Relaxed structures from a DFT study of B on Si's site in Si (Fd-3m)

They can include metastable forms, forms that only their symmetry keeps from distorting, and reference structures, such as a clean host or a free molecule. Many lattices were held, and may come from another functional.

A supercell with the defect (1 B and 63 Si atoms, charge -1), relaxed in r2SCAN:
64
Lattice="0 0 10.8796 0 -10.8796 0 10.8796 0 0" pbc="T T T"
B 0.68 -10.2 0.68
Si 6.12 -10.2 0.68
Si 3.352 -7.527 0.665
Si 8.887 -7.527 0.695
Si 0.68 -4.76 0.68
Si 6.12 -4.76 0.68
Si 3.352 -1.992 0.694
Si 8.887 -1.992 0.665
Si 10.351 -8.991 1.889
Si 1.889 -0.529 1.889
Si 4.749 -8.84 2.04
Si 2.04 -6.13 2.04
Si 7.499 -6.14 2.034
Si 4.74 -3.38 2.034
Si 10.199 -3.389 2.04
Si 7.49 -0.68 2.04
Si 3.352 -10.214 3.352
Si 8.887 -10.185 3.352
Si 0.665 -7.527 3.352
Si 6.121 -7.483 3.396
Si 3.396 -4.758 3.396
Si 8.843 -4.761 3.396
Si 0.694 -1.992 3.352
Si 6.118 -2.037 3.396
Si 2.04 -8.84 4.749
Si 7.499 -8.846 4.74
Si 10.205 -6.14 4.74
Si 2.033 -3.38 4.74
Si 4.74 -0.674 4.74
Si 10.199 -0.68 4.749
Si 4.759 -6.121 4.759
Si 7.48 -3.399 4.759
Si 0.68 -10.2 6.12
Si 6.119 -10.2 6.12
Si 3.396 -7.483 6.121
Si 8.843 -7.483 6.118
Si 0.68 -4.76 6.12
Si 6.12 -4.76 6.12
Si 3.396 -2.037 6.118
Si 8.843 -2.036 6.122
Si 4.74 -8.846 7.5
Si 10.199 -8.84 7.49
Si 2.033 -6.14 7.5
Si 7.48 -6.12 7.481
Si 4.759 -3.399 7.481
Si 10.206 -3.38 7.5
Si 2.04 -0.68 7.49
Si 7.499 -0.674 7.5
Si 6.118 -7.483 8.843
Si 3.396 -4.762 8.843
Si 8.843 -4.758 8.843
Si 6.121 -2.036 8.843
Si 3.352 -10.185 8.888
Si 8.887 -10.214 8.887
Si 0.694 -7.527 8.887
Si 0.665 -1.992 8.888
Si 7.49 -8.84 10.2
Si 4.74 -6.14 10.206
Si 10.199 -6.13 10.2
Si 2.04 -3.389 10.2
Si 7.499 -3.38 10.206
Si 4.749 -0.68 10.2
Si 1.888 -8.991 10.351
Si 10.351 -0.529 10.351

A supercell with the defect (1 B and 215 Si atoms, charge -1), relaxed in r2SCAN:
216
Lattice="0 0 16.3194 0 -16.3194 0 16.3194 0 0" pbc="T T T"
B 0.682 -15.641 0.678
Si 6.107 -15.64 0.68
Si 11.573 -15.64 0.68
Si 3.345 -12.975 0.665
Si 14.336 -12.976 0.694
Si 8.84 -12.923 0.68
Si 0.68 -10.213 0.679
Si 6.102 -10.217 0.677
Si 11.578 -10.218 0.682
Si 3.397 -7.48 0.68
Si 8.84 -7.48 0.68
Si 14.283 -7.48 0.68
Si 0.68 -4.747 0.68
Si 6.102 -4.742 0.683
Si 11.577 -4.742 0.677
Si 3.345 -1.985 0.696
Si 8.84 -2.037 0.68
Si 14.335 -1.985 0.665
Si 15.797 -14.437 1.882
Si 1.883 -0.523 1.885
Si 4.742 -14.279 2.041
Si 10.205 -14.282 2.037
Si 2.04 -11.576 2.04
Si 7.476 -11.563 2.039
Si 12.952 -11.592 2.031
Si 4.756 -8.843 2.039
Si 10.207 -8.848 2.037
Si 15.642 -8.845 2.037
Si 2.037 -6.114 2.038
Si 7.472 -6.112 2.037
Si 12.923 -6.116 2.039
Si 4.727 -3.367 2.033
Si 10.203 -3.396 2.04
Si 15.638 -3.383 2.041
Si 7.474 -0.677 2.038
Si 12.936 -0.68 2.041
Si 3.345 -15.654 3.344
Si 14.336 -15.626 3.343
Si 0.666 -12.976 3.343
Si 0.695 -1.985 3.345
Si 8.84 -15.64 3.396
Si 6.114 -12.924 3.395
Si 11.57 -12.924 3.395
Si 3.396 -10.206 3.395
Si 8.841 -10.203 3.397
Si 14.284 -10.21 3.395
Si 0.68 -7.48 3.396
Si 6.118 -7.48 3.397
Si 11.563 -7.481 3.397
Si 3.396 -4.751 3.396
Si 8.839 -4.758 3.397
Si 14.284 -4.754 3.395
Si 6.111 -2.037 3.396
Si 11.566 -2.036 3.395
Si 2.04 -14.279 4.743
Si 12.952 -14.289 4.727
Si 15.649 -11.592 4.727
Si 2.032 -3.368 4.728
Si 4.727 -0.672 4.728
Si 15.639 -0.681 4.743
Si 7.476 -14.28 4.756
Si 4.758 -11.561 4.759
Si 10.204 -11.564 4.755
Si 2.039 -8.843 4.756
Si 7.48 -8.84 4.758
Si 12.924 -8.844 4.755
Si 4.756 -6.116 4.756
Si 10.2 -6.12 4.758
Si 15.64 -6.116 4.757
Si 7.476 -3.396 4.756
Si 12.921 -3.398 4.759
Si 10.203 -0.679 4.757
Si 0.68 -15.64 6.106
Si 6.102 -15.642 6.102
Si 11.578 -15.638 6.101
Si 3.396 -12.924 6.113
Si 8.841 -12.923 6.117
Si 14.284 -12.924 6.109
Si 0.678 -10.218 6.101
Si 6.119 -10.201 6.118
Si 11.562 -10.202 6.117
Si 3.397 -7.479 6.117
Si 8.84 -7.48 6.118
Si 14.282 -7.481 6.117
Si 6.118 -4.758 6.118
Si 11.561 -4.759 6.118
Si 0.683 -4.742 6.102
Si 3.396 -2.037 6.11
Si 8.839 -2.037 6.117
Si 14.284 -2.036 6.113
Si 4.756 -14.28 7.477
Si 10.207 -14.283 7.472
Si 15.642 -14.282 7.474
Si 2.039 -11.563 7.476
Si 7.48 -11.562 7.48
Si 12.924 -11.564 7.475
Si 4.757 -8.84 7.48
Si 10.201 -8.841 7.479
Si 15.643 -8.848 7.472
Si 2.037 -6.112 7.472
Si 7.479 -6.119 7.479
Si 12.922 -6.12 7.48
Si 4.755 -3.396 7.476
Si 10.2 -3.397 7.48
Si 15.64 -3.396 7.477
Si 2.037 -0.677 7.475
Si 7.472 -0.677 7.472
Si 12.923 -0.679 7.477
Si 3.397 -15.64 8.84
Si 8.84 -15.64 8.839
Si 14.283 -15.64 8.839
Si 0.68 -12.923 8.839
Si 6.118 -12.922 8.84
Si 11.563 -12.923 8.838
Si 3.397 -10.202 8.84
Si 8.84 -10.201 8.839
Si 14.282 -10.203 8.838
Si 0.68 -7.48 8.839
Si 6.119 -7.48 8.84
Si 11.561 -7.48 8.839
Si 3.397 -4.757 8.839
Si 8.84 -4.759 8.84
Si 14.282 -4.758 8.84
Si 0.68 -2.037 8.84
Si 6.117 -2.037 8.839
Si 11.562 -2.037 8.84
Si 2.037 -14.282 10.205
Si 7.472 -14.282 10.208
Si 12.923 -14.28 10.203
Si 4.756 -11.563 10.204
Si 10.2 -11.562 10.2
Si 15.64 -11.563 10.203
Si 2.037 -8.847 10.208
Si 7.479 -8.84 10.201
Si 12.922 -8.84 10.2
Si 4.757 -6.119 10.2
Si 10.2 -6.119 10.201
Si 15.642 -6.112 10.208
Si 2.039 -3.396 10.204
Si 7.479 -3.397 10.2
Si 12.923 -3.395 10.204
Si 4.756 -0.679 10.204
Si 10.207 -0.677 10.208
Si 15.642 -0.677 10.205
Si 0.68 -15.639 11.572
Si 6.102 -15.637 11.577
Si 11.577 -15.642 11.577
Si 3.396 -12.923 11.569
Si 8.839 -12.922 11.562
Si 14.284 -12.924 11.565
Si 0.683 -10.217 11.577
Si 6.118 -10.201 11.561
Si 11.561 -10.201 11.56
Si 3.397 -7.48 11.562
Si 8.84 -7.48 11.561
Si 14.282 -7.479 11.562
Si 6.118 -4.758 11.561
Si 11.561 -4.758 11.561
Si 0.677 -4.742 11.577
Si 3.395 -2.035 11.567
Si 8.84 -2.037 11.562
Si 14.283 -2.036 11.569
Si 10.203 -14.28 12.923
Si 15.638 -14.278 12.937
Si 7.476 -11.563 12.924
Si 12.921 -11.56 12.921
Si 4.755 -8.843 12.924
Si 10.2 -8.84 12.922
Si 15.64 -8.843 12.923
Si 2.039 -6.115 12.924
Si 7.479 -6.119 12.922
Si 12.923 -6.116 12.924
Si 4.758 -3.398 12.922
Si 10.203 -3.395 12.924
Si 2.039 -0.679 12.938
Si 7.475 -0.679 12.924
Si 4.727 -14.287 12.952
Si 2.032 -11.591 12.952
Si 15.647 -3.367 12.952
Si 12.951 -0.671 12.952
Si 14.335 -15.654 14.334
Si 3.345 -15.623 14.335
Si 8.84 -15.639 14.282
Si 0.695 -12.975 14.334
Si 6.111 -12.923 14.283
Si 11.566 -12.924 14.283
Si 3.396 -10.209 14.283
Si 8.839 -10.202 14.282
Si 14.284 -10.206 14.283
Si 0.68 -7.48 14.282
Si 6.117 -7.48 14.282
Si 11.562 -7.479 14.282
Si 3.395 -4.753 14.285
Si 8.84 -4.757 14.282
Si 14.283 -4.751 14.283
Si 0.664 -1.985 14.335
Si 6.113 -2.035 14.285
Si 11.569 -2.036 14.283
Si 7.474 -14.282 15.642
Si 12.936 -14.279 15.639
Si 4.727 -11.591 15.648
Si 10.203 -11.563 15.64
Si 15.639 -11.576 15.639
Si 2.037 -8.844 15.642
Si 7.472 -8.847 15.642
Si 12.923 -8.843 15.64
Si 4.756 -6.115 15.641
Si 10.207 -6.112 15.643
Si 15.642 -6.114 15.643
Si 2.039 -3.381 15.64
Si 7.475 -3.396 15.641
Si 12.951 -3.368 15.648
Si 4.741 -0.679 15.64
Si 10.205 -0.677 15.643
Si 1.883 -14.434 15.797
Si 15.794 -0.523 15.797

A supercell with the defect (1 B and 63 Si atoms, charge -1), relaxed in HSE06 with r2SCAN's correction to the forces for the k-mesh:
64
Lattice="0 0 10.8634 0 -10.8634 0 10.8634 0 0" pbc="T T T"
B 0.68 -10.185 0.678
Si 6.112 -10.185 0.678
Si 3.347 -7.518 0.663
Si 8.876 -7.518 0.693
Si 0.68 -4.754 0.678
Si 6.112 -4.754 0.678
Si 3.348 -1.99 0.693
Si 8.876 -1.989 0.663
Si 10.336 -8.978 1.885
Si 1.883 -0.526 1.885
Si 4.741 -8.826 2.038
Si 2.036 -6.121 2.038
Si 7.487 -6.13 2.032
Si 4.732 -3.374 2.031
Si 10.184 -3.383 2.038
Si 7.479 -0.678 2.038
Si 3.347 -10.201 3.345
Si 8.876 -10.17 3.346
Si 0.664 -7.518 3.346
Si 0.695 -1.989 3.345
Si 6.113 -7.473 3.39
Si 3.392 -4.752 3.39
Si 8.831 -4.755 3.39
Si 6.11 -2.034 3.39
Si 2.036 -8.826 4.743
Si 7.487 -8.832 4.734
Si 10.189 -6.129 4.734
Si 2.029 -3.374 4.733
Si 4.732 -0.671 4.733
Si 10.183 -0.678 4.743
Si 4.751 -6.11 4.753
Si 7.468 -3.393 4.753
Si 0.68 -10.185 6.11
Si 6.112 -10.186 6.109
Si 3.392 -7.473 6.111
Si 8.831 -7.473 6.108
Si 0.68 -4.754 6.11
Si 6.112 -4.754 6.11
Si 3.393 -2.035 6.108
Si 8.831 -2.034 6.111
Si 4.732 -8.832 7.49
Si 10.184 -8.826 7.481
Si 2.029 -6.13 7.49
Si 7.468 -6.11 7.471
Si 4.751 -3.393 7.47
Si 10.19 -3.374 7.49
Si 2.036 -0.678 7.48
Si 7.488 -0.671 7.49
Si 6.11 -7.473 8.829
Si 3.393 -4.756 8.829
Si 8.831 -4.752 8.829
Si 6.114 -2.035 8.829
Si 3.347 -10.171 8.874
Si 8.876 -10.2 8.874
Si 0.695 -7.518 8.874
Si 0.665 -1.99 8.874
Si 7.478 -8.825 10.186
Si 4.732 -6.13 10.192
Si 10.183 -6.12 10.186
Si 2.036 -3.383 10.185
Si 7.488 -3.374 10.192
Si 4.741 -0.678 10.185
Si 1.883 -8.978 10.338
Si 10.336 -0.525 10.338

A supercell with the defect (1 B and 63 Si atoms, charge -1), relaxed in PBEsol with r2SCAN's correction to the forces for the k-mesh:
64
Lattice="0 0 10.8716 0 -10.8716 0 10.8716 0 0" pbc="T T T"
B 0.682 -10.194 0.678
Si 6.116 -10.193 0.679
Si 3.348 -7.526 0.661
Si 8.885 -7.526 0.696
Si 0.68 -4.757 0.679
Si 6.116 -4.757 0.679
Si 3.347 -1.988 0.697
Si 8.885 -1.989 0.661
Si 10.35 -8.991 1.88
Si 1.88 -0.521 1.882
Si 4.744 -8.832 2.039
Si 2.038 -6.126 2.039
Si 7.494 -6.136 2.032
Si 4.735 -3.376 2.033
Si 10.191 -3.385 2.039
Si 7.485 -0.679 2.039
Si 3.348 -10.21 3.346
Si 8.885 -10.176 3.345
Si 0.663 -7.526 3.345
Si 0.698 -1.989 3.346
Si 6.118 -7.479 3.393
Si 3.395 -4.756 3.393
Si 8.837 -4.759 3.393
Si 6.115 -2.036 3.393
Si 2.038 -8.832 4.745
Si 7.494 -8.84 4.736
Si 10.198 -6.135 4.736
Si 2.031 -3.376 4.736
Si 4.734 -0.672 4.736
Si 10.191 -0.679 4.746
Si 4.755 -6.115 4.756
Si 7.474 -3.396 4.756
Si 0.68 -10.193 6.114
Si 6.116 -10.193 6.114
Si 3.395 -7.478 6.116
Si 8.837 -7.479 6.113
Si 0.68 -4.757 6.114
Si 6.116 -4.757 6.115
Si 3.394 -2.036 6.113
Si 8.837 -2.036 6.116
Si 4.735 -8.839 7.496
Si 10.191 -8.832 7.486
Si 2.031 -6.135 7.496
Si 7.474 -6.115 7.476
Si 4.755 -3.395 7.476
Si 10.198 -3.376 7.496
Si 2.037 -0.678 7.487
Si 7.494 -0.672 7.496
Si 6.114 -7.478 8.836
Si 3.395 -4.759 8.836
Si 8.837 -4.755 8.836
Si 6.118 -2.035 8.836
Si 3.347 -10.175 8.883
Si 8.885 -10.21 8.883
Si 0.697 -7.526 8.883
Si 0.662 -1.988 8.883
Si 7.485 -8.832 10.193
Si 4.734 -6.135 10.2
Si 10.191 -6.126 10.193
Si 2.037 -3.385 10.193
Si 7.494 -3.375 10.2
Si 4.743 -0.678 10.193
Si 1.879 -8.989 10.351
Si 10.348 -0.52 10.351
